PdCuSe4 (P2/m)

PdCuSe4 was built from PdCuTe4 (P2/m) by replacing Te by Se.

Our DFT code relaxed the cell in r2SCAN, with our DFT code's soft PAW datasets, plane waves to 500 eV, Gaussian smearing of 0.1 eV. A copy was also relaxed with the hybrid HSE06 (our DFT code), PBEsol (our DFT code) and the hybrid HSEsol (our DFT code).

Computing times, on virtual CPUs of a shared AMD EPYC server
Method | k-points | One run
r2SCAN (our DFT code) | 7×9×5 | 77 s on 1 CPU
r2SCAN (GPAW) | 7×9×5 | not given
PBEsol (our DFT code) | 7×9×5 | 42 s on 1 CPU
rSCAN (VASP) | 7×9×5 | not given
TASK (VASP) | 7×9×5 | not given
HSEsol (our DFT code) | 7×9×5 | 64 s on 6 CPUs
HSE06 (our DFT code) | 7×9×5 | 64 s on 6 CPUs
PBEsol+DMFT (w2dynamics) | 10×8×6 | not given
One run is the wall time to compute the 6-atom cell from scratch, at fixed geometry with those k-points, plus any analysis of its bands, orbitals and charges, which differs between methods. DMFT's k-points and times are for primitive cells, which can have fewer atoms, and one run covers its bands and all the iterations of its loop.

HSE06 tends to make a metal's bands too wide and its moments too large, so a GGA is often nearer to measurement. HSEsol tends to make a metal's bands too wide and its moments too large, so a GGA is often nearer to measurement. HSEsol is HSE06's screened hybrid on PBEsol in place of PBE. The density of states is a broadened average over interpolated bands, and can be 20% or more from the value at the Fermi level itself.

Property | r2SCAN | HSE06 | PBEsol | HSEsol
Formation energy (eV/atom) | −0.202 | −0.173 | −0.201 | n/a
Volume per atom (Å³) | 21.61 | 22.05 | 19.08 | 20.45
Bulk modulus (GPa) | n/a | n/a | 48 | n/a
Density of states within 0.4 eV of E_F (states/eV per atom) | 0.42 | 0.31 | 0.46 | 0.33
Shear modulus (GPa) | n/a | n/a | 29 | n/a
Debye temperature from elasticity (K) | n/a | n/a | 250 | n/a

It has no band gap in r2SCAN, and the states at the Fermi level are mainly Se p and Pd d. It has none in HSEsol or HSE06 either. The machine-learned potential SevenNet-0 has no result, as it relaxes the crystal to another structure. Dynamical mean-field theory (PBEsol+DMFT in w2dynamics; U = 9.4 eV and J = 0.98 eV on Cu d; U = 5.1 eV and J = 0.7 eV on Pd d; a static U of 3 eV on Se p) describes the paramagnet at 600 K. Such results depend on U and J, and some true Mott insulators stay metals. The paramagnet is a Fermi liquid. It has a mass enhancement of 1.0 and no large unscreened d moment.

At 0 K, PBEsol finds no imaginary vibration at the zone centre.

{"space_group": "P2/m (No. 10)", "abc_angstrom": [5.011, 3.667, 7.056], "angles": [90, 90.82, 90], "sites": [["Cu", "1a", 0, 0, 0], ["Pd", "1f", 0, 0.5, 0.5], ["Se", "2m", 0.3185, 0, 0.3907], ["Se", "2n", 0.8119, 0.5, 0.1659]]}